Relaxed structures: Ge3N4

Biaxial strain was applied to Ge3N4 in the (110) plane. Positive strain is tensile. The atoms and the rest of the lattice relaxed, so that the only stress is the imposed one.

Ge3N4 (I-43d), -0.75% biaxial strain in the (110) plane, relaxed in PBE (VASP):
{"group": "Fdd2", "cell": {"a": 9.648, "b": 9.762, "c": 6.822}, "sites": [["Ge", "8a", 0, 0, 0.8743], ["Ge", "16b", 0.063, 0.1884, 0.5002], ["N", "16b", 0.0984, 0.3751, 0.526], ["N", "16b", 0.1247, 0.349, 0.9741]]}

Ge3N4 (I-43d), -1.5% biaxial strain in the (110) plane, relaxed in PBE (VASP):
{"group": "Fdd2", "cell": {"a": 9.575, "b": 9.802, "c": 6.771}, "sites": [["Ge", "8a", 0, 0, 0.8765], ["Ge", "16b", 0.0635, 0.3107, 0.7495], ["N", "16b", 0.099, 0.1248, 0.7251], ["N", "16b", 0.1243, 0.1498, 0.2747]]}

Ge3N4 (I-43d), -2.25% biaxial strain in the (110) plane, relaxed in PBE (VASP):
{"group": "Fdd2", "cell": {"a": 9.502, "b": 9.842, "c": 6.719}, "sites": [["Ge", "8a", 0, 0, 0.8774], ["Ge", "16b", 0.064, 0.3098, 0.7492], ["N", "16b", 0.0997, 0.1247, 0.7264], ["N", "16b", 0.124, 0.1486, 0.2733]]}

Ge3N4 (I-43d), -2.25% biaxial strain in the (110) plane, other dimensions held, relaxed in PBE (VASP):
{"group": "Fdd2", "cell": {"a": 9.502, "b": 9.721, "c": 6.719}, "sites": [["Ge", "8a", 0, 0, 0.8766], ["Ge", "16b", 0.0635, 0.3107, 0.7495], ["N", "16b", 0.1014, 0.1248, 0.7276], ["N", "16b", 0.1243, 0.1473, 0.2721]]}
